Relaxed structures: NiAlGe

In NiAlGe, one Ni atom in 8 was replaced by Co, Zn or Pd. All runs used one cell of 24 atoms, in which the atoms and the lattice relaxed.

NiAlGe (F-43m), relaxed in HSE12s:
{"group": "F-43m", "cell": {"a": 5.574}, "sites": [["Al", "4d", 0.25, 0.25, 0.75], ["Ge", "4c", 0.25, 0.25, 0.25], ["Ni", "4a", 0, 0, 0]]}

Co substituting for Ni in NiAlGe (F-43m), 1 in 8, relaxed in r2SCAN:
{"group": "F-43m", "cell": {"a": 11.176}, "sites": [["Al", "16e", 0.1246, 0.1246, 0.1246], ["Al", "16e", 0.1251, 0.1251, 0.6251], ["Co", "4a", 0, 0, 0], ["Ge", "16e", 0.1234, 0.1234, 0.8766], ["Ge", "16e", 0.1248, 0.1248, 0.3752], ["Ni", "4b", 0, 0, 0.5], ["Ni", "24g", 0.0001, 0.25, 0.75]]}

Co substituting for Ni in NiAlGe (F-43m), 1 in 8, relaxed in PBEsol:
{"group": "F-43m", "cell": {"a": 11.163}, "sites": [["Al", "16e", 0.1245, 0.1245, 0.1245], ["Al", "16e", 0.1252, 0.1252, 0.6252], ["Co", "4a", 0, 0, 0], ["Ge", "16e", 0.1234, 0.1234, 0.8766], ["Ge", "16e", 0.1249, 0.1249, 0.3751], ["Ni", "4b", 0, 0, 0.5], ["Ni", "24g", 0.0001, 0.25, 0.75]]}

Co substituting for Ni in NiAlGe (F-43m), 1 in 8, relaxed in HSE06:
{"group": "F-43m", "cell": {"a": 11.165}, "sites": [["Al", "16e", 0.1244, 0.1244, 0.1244], ["Al", "16e", 0.1252, 0.1252, 0.6252], ["Co", "4a", 0, 0, 0], ["Ge", "16e", 0.123, 0.123, 0.877], ["Ge", "16e", 0.1249, 0.1249, 0.3751], ["Ni", "4b", 0, 0, 0.5], ["Ni", "24g", 0.0001, 0.25, 0.75]]}

Co substituting for Ni in NiAlGe (F-43m), 1 in 8, relaxed in HSE12s:
{"group": "F-43m", "cell": {"a": 11.136}, "sites": [["Al", "16e", 0.1245, 0.1245, 0.1245], ["Al", "16e", 0.1253, 0.1253, 0.6253], ["Co", "4a", 0, 0, 0], ["Ge", "16e", 0.1229, 0.1229, 0.8771], ["Ge", "16e", 0.1249, 0.1249, 0.3751], ["Ni", "4b", 0, 0, 0.5], ["Ni", "24g", 0.0001, 0.25, 0.75]]}

Zn substituting for Ni in NiAlGe (F-43m), 1 in 8, relaxed in r2SCAN:
{"group": "F-43m", "cell": {"a": 11.262}, "sites": [["Al", "16e", 0.1243, 0.1243, 0.6243], ["Al", "16e", 0.132, 0.132, 0.132], ["Ge", "16e", 0.1239, 0.1239, 0.3761], ["Ge", "16e", 0.1295, 0.1295, 0.8705], ["Ni", "4b", 0, 0, 0.5], ["Ni", "24g", 0.0003, 0.25, 0.75], ["Zn", "4a", 0, 0, 0]]}

Zn substituting for Ni in NiAlGe (F-43m), 1 in 8, relaxed in PBEsol:
{"group": "F-43m", "cell": {"a": 11.251}, "sites": [["Al", "16e", 0.1242, 0.1242, 0.6242], ["Al", "16e", 0.1318, 0.1318, 0.1318], ["Ge", "16e", 0.1239, 0.1239, 0.3761], ["Ge", "16e", 0.1295, 0.1295, 0.8705], ["Ni", "4b", 0, 0, 0.5], ["Ni", "24g", 0.0003, 0.25, 0.75], ["Zn", "4a", 0, 0, 0]]}

Zn substituting for Ni in NiAlGe (F-43m), 1 in 8, relaxed in HSE06:
{"group": "F-43m", "cell": {"a": 11.265}, "sites": [["Al", "16e", 0.1243, 0.1243, 0.6243], ["Al", "16e", 0.133, 0.133, 0.133], ["Ge", "16e", 0.1238, 0.1238, 0.3762], ["Ge", "16e", 0.1299, 0.1299, 0.8701], ["Ni", "4b", 0, 0, 0.5], ["Ni", "24g", 0.0003, 0.25, 0.75], ["Zn", "4a", 0, 0, 0]]}

Zn substituting for Ni in NiAlGe (F-43m), 1 in 8, relaxed in HSE12s:
{"group": "F-43m", "cell": {"a": 11.242}, "sites": [["Al", "16e", 0.1243, 0.1243, 0.6243], ["Al", "16e", 0.1335, 0.1335, 0.1335], ["Ge", "16e", 0.1237, 0.1237, 0.3763], ["Ge", "16e", 0.1301, 0.1301, 0.8699], ["Ni", "4b", 0, 0, 0.5], ["Ni", "24g", 0.0003, 0.25, 0.75], ["Zn", "4a", 0, 0, 0]]}

Pd substituting for Ni in NiAlGe (F-43m), 1 in 8, relaxed in r2SCAN:
{"group": "F-43m", "cell": {"a": 11.26}, "sites": [["Al", "16e", 0.1243, 0.1243, 0.6243], ["Al", "16e", 0.1292, 0.1292, 0.1292], ["Ge", "16e", 0.125, 0.125, 0.375], ["Ge", "16e", 0.1308, 0.1308, 0.8692], ["Ni", "4b", 0, 0, 0.5], ["Ni", "24g", 0.0003, 0.25, 0.75], ["Pd", "4a", 0, 0, 0]]}

Pd substituting for Ni in NiAlGe (F-43m), 1 in 8, relaxed in PBEsol:
{"group": "F-43m", "cell": {"a": 11.247}, "sites": [["Al", "16e", 0.1242, 0.1242, 0.6242], ["Al", "16e", 0.1289, 0.1289, 0.1289], ["Ge", "16e", 0.1248, 0.1248, 0.3752], ["Ge", "16e", 0.1304, 0.1304, 0.8696], ["Ni", "4b", 0, 0, 0.5], ["Ni", "24g", 0.0002, 0.25, 0.75], ["Pd", "4a", 0, 0, 0]]}

Pd substituting for Ni in NiAlGe (F-43m), 1 in 8, relaxed in HSE06:
{"group": "F-43m", "cell": {"a": 11.252}, "sites": [["Al", "16e", 0.1243, 0.1243, 0.6243], ["Al", "16e", 0.1293, 0.1293, 0.1293], ["Ge", "16e", 0.1252, 0.1252, 0.3748], ["Ge", "16e", 0.1308, 0.1308, 0.8692], ["Ni", "4b", 0, 0, 0.5], ["Ni", "24g", 0.0002, 0.25, 0.75], ["Pd", "4a", 0, 0, 0]]}

Pd substituting for Ni in NiAlGe (F-43m), 1 in 8, relaxed in HSE12s:
{"group": "F-43m", "cell": {"a": 11.226}, "sites": [["Al", "16e", 0.1243, 0.1243, 0.6243], ["Al", "16e", 0.1293, 0.1293, 0.1293], ["Ge", "16e", 0.1251, 0.1251, 0.3749], ["Ge", "16e", 0.1307, 0.1307, 0.8693], ["Ni", "4b", 0, 0, 0.5], ["Ni", "24g", 0.0002, 0.25, 0.75], ["Pd", "4a", 0, 0, 0]]}
